Relaxed structures: Ti2V2Si3Ge

A uniaxial stress strained Ti2V2Si3Ge along [010]. Positive strain is tensile. Indices refer to the conventional cell of the ordered crystal (Pm). The atoms and the rest of the lattice relaxed, so that the only stress is the imposed one.

Ti2V2Si3Ge (Pm), -2% uniaxial strain along [010], relaxed in r2SCAN (VASP):
{"group": "Pm", "cell": {"a": 4.92, "b": 3.568, "c": 6.43, "beta": 91.39}, "sites": [["Ge", "1b", 0.0373, 0.5, 0.7927], ["Si", "1a", 0.3643, 0, 0.7072], ["Si", "1a", 0.5563, 0, 0.2028], ["Si", "1b", 0.8422, 0.5, 0.2968], ["Ti", "1a", 0.0721, 0, 0.0808], ["Ti", "1b", 0.3288, 0.5, 0.4232], ["V", "1a", 0.8313, 0, 0.5595], ["V", "1b", 0.5617, 0.5, 0.937]]}

Ti2V2Si3Ge (Pm), -2% uniaxial strain along [010], relaxed in PBE (VASP):
{"group": "Pm", "cell": {"a": 4.947, "b": 3.593, "c": 6.453, "beta": 91.35}, "sites": [["Ge", "1b", 0.0367, 0.5, 0.7931], ["Si", "1a", 0.3652, 0, 0.7066], ["Si", "1a", 0.5554, 0, 0.2027], ["Si", "1b", 0.8432, 0.5, 0.297], ["Ti", "1a", 0.0716, 0, 0.0814], ["Ti", "1b", 0.3295, 0.5, 0.4229], ["V", "1a", 0.8309, 0, 0.5597], ["V", "1b", 0.5616, 0.5, 0.9366]]}

Ti2V2Si3Ge (Pm), -1% uniaxial strain along [010], relaxed in r2SCAN (VASP):
{"group": "Pm", "cell": {"a": 4.913, "b": 3.604, "c": 6.393, "beta": 91.4}, "sites": [["Ge", "1b", 0.0377, 0.5, 0.7927], ["Si", "1a", 0.3636, 0, 0.7072], ["Si", "1a", 0.5568, 0, 0.203], ["Si", "1b", 0.8415, 0.5, 0.2967], ["Ti", "1a", 0.0712, 0, 0.0807], ["Ti", "1b", 0.3298, 0.5, 0.4232], ["V", "1a", 0.8318, 0, 0.56], ["V", "1b", 0.5615, 0.5, 0.9366]]}

Ti2V2Si3Ge (Pm), -1% uniaxial strain along [010], relaxed in PBE (VASP):
{"group": "Pm", "cell": {"a": 4.94, "b": 3.63, "c": 6.415, "beta": 91.36}, "sites": [["Ge", "1b", 0.037, 0.5, 0.7931], ["Si", "1a", 0.3645, 0, 0.7067], ["Si", "1a", 0.556, 0, 0.2028], ["Si", "1b", 0.8426, 0.5, 0.2968], ["Ti", "1a", 0.0707, 0, 0.0813], ["Ti", "1b", 0.3304, 0.5, 0.4229], ["V", "1a", 0.8317, 0, 0.5602], ["V", "1b", 0.5611, 0.5, 0.9363]]}

Ti2V2Si3Ge (Pm), +1% uniaxial strain along [010], relaxed in r2SCAN (VASP):
{"group": "Pm", "cell": {"a": 4.9, "b": 3.677, "c": 6.325, "beta": 91.44}, "sites": [["Ge", "1b", 0.0384, 0.5, 0.7926], ["Si", "1a", 0.3624, 0, 0.7073], ["Si", "1a", 0.5579, 0, 0.2033], ["Si", "1b", 0.8405, 0.5, 0.2964], ["Ti", "1a", 0.0695, 0, 0.0804], ["Ti", "1b", 0.3315, 0.5, 0.423], ["V", "1a", 0.833, 0, 0.561], ["V", "1b", 0.5608, 0.5, 0.9359]]}

Ti2V2Si3Ge (Pm), +1% uniaxial strain along [010], relaxed in PBE (VASP):
{"group": "Pm", "cell": {"a": 4.925, "b": 3.703, "c": 6.343, "beta": 91.38}, "sites": [["Ge", "1b", 0.0374, 0.5, 0.793], ["Si", "1a", 0.3634, 0, 0.7068], ["Si", "1a", 0.557, 0, 0.2031], ["Si", "1b", 0.8416, 0.5, 0.2965], ["Ti", "1a", 0.069, 0, 0.081], ["Ti", "1b", 0.3323, 0.5, 0.4228], ["V", "1a", 0.8332, 0, 0.5611], ["V", "1b", 0.56, 0.5, 0.9357]]}

Ti2V2Si3Ge (Pm), +2% uniaxial strain along [010], relaxed in r2SCAN (VASP):
{"group": "Pm", "cell": {"a": 4.893, "b": 3.714, "c": 6.292, "beta": 91.46}, "sites": [["Ge", "1b", 0.0386, 0.5, 0.7926], ["Si", "1a", 0.3619, 0, 0.7074], ["Si", "1a", 0.5583, 0, 0.2035], ["Si", "1b", 0.84, 0.5, 0.2962], ["Ti", "1a", 0.0686, 0, 0.0803], ["Ti", "1b", 0.3324, 0.5, 0.423], ["V", "1a", 0.8338, 0, 0.5614], ["V", "1b", 0.5603, 0.5, 0.9356]]}

Ti2V2Si3Ge (Pm), +2% uniaxial strain along [010], relaxed in PBE (VASP):
{"group": "Pm", "cell": {"a": 4.918, "b": 3.739, "c": 6.309, "beta": 91.38}, "sites": [["Ge", "1b", 0.0374, 0.5, 0.793], ["Si", "1a", 0.3631, 0, 0.7069], ["Si", "1a", 0.5575, 0, 0.2032], ["Si", "1b", 0.8411, 0.5, 0.2964], ["Ti", "1a", 0.0681, 0, 0.0808], ["Ti", "1b", 0.3332, 0.5, 0.4227], ["V", "1a", 0.8342, 0, 0.5614], ["V", "1b", 0.5594, 0.5, 0.9355]]}

Ti2V2Si3Ge (Pm), +2% uniaxial strain along [010], other dimensions held, relaxed in r2SCAN (VASP):
{"group": "Pm", "cell": {"a": 4.906, "b": 3.714, "c": 6.358, "beta": 91.42}, "sites": [["Ge", "1b", 0.038, 0.5, 0.7925], ["Si", "1a", 0.3625, 0, 0.7074], ["Si", "1a", 0.5582, 0, 0.2037], ["Si", "1b", 0.8402, 0.5, 0.296], ["Ti", "1a", 0.0692, 0, 0.08], ["Ti", "1b", 0.3319, 0.5, 0.4233], ["V", "1a", 0.8337, 0, 0.5602], ["V", "1b", 0.5602, 0.5, 0.9369]]}

Ti2V2Si3Ge (Pm), +2% uniaxial strain along [010], other dimensions held, relaxed in PBE (VASP):
{"group": "Pm", "cell": {"a": 4.933, "b": 3.739, "c": 6.378, "beta": 91.37}, "sites": [["Ge", "1b", 0.037, 0.5, 0.7929], ["Si", "1a", 0.3636, 0, 0.7069], ["Si", "1a", 0.5573, 0, 0.2035], ["Si", "1b", 0.8414, 0.5, 0.2962], ["Ti", "1a", 0.0686, 0, 0.0806], ["Ti", "1b", 0.3328, 0.5, 0.4231], ["V", "1a", 0.834, 0, 0.5602], ["V", "1b", 0.5594, 0.5, 0.9367]]}
